Crystal record: RuCS (Pmn21)

The starting structure is that of RuP2 (Pnnm), with P replaced by equal parts of C and S in one ordered arrangement.

How was it computed?
Quantum ESPRESSO relaxed the cell in PBE, with SPMS 1.0 norm-conserving PBE pseudopotentials, cutoffs of 80 Ry for the orbitals and 320 Ry for the density, and Gaussian smearing of 0.1 eV.

Computing times, on virtual CPUs of a shared server
Method | k-points | One run
PBE (Quantum ESPRESSO) | 14×7×9 | 2.6 min on 8 CPUs
One run is the wall time to compute the 6-atom cell from scratch, at fixed geometry with those k-points, plus any analysis of its bands, orbitals and charges, which differs between methods.

The density of states is a broadened average over interpolated bands, and can be 20% or more from the value at the Fermi level itself. The formation energy's elemental references include diamond-cubic C and the S8 molecule.

Where are the atoms?
data_RuCS
_symmetry_space_group_name_H-M 'Pmn21'
_symmetry_Int_Tables_number 31
_cell_length_a 2.855
_cell_length_b 5.442
_cell_length_c 4.595
_cell_angle_alpha 90
_cell_angle_beta 90
_cell_angle_gamma 90
loop_
_atom_site_label
_atom_site_fract_x
_atom_site_fract_y
_atom_site_fract_z
C1 0 0.375 0.1493
S1 0 0.1554 0.8628
Ru1 0 0.726 0.988

What is known of its stability?
In PBE it is unstable against its elements.

What does the calculation predict?
Property | PBE
Formation energy (eV/atom) | 0.319
Volume per atom (Å³) | 11.90
Density of states at E_F (states/eV per atom) | 0.21

It has no band gap in PBE. The machine-learned potential SevenNet-0 has no result, as it relaxes the parent to another structure.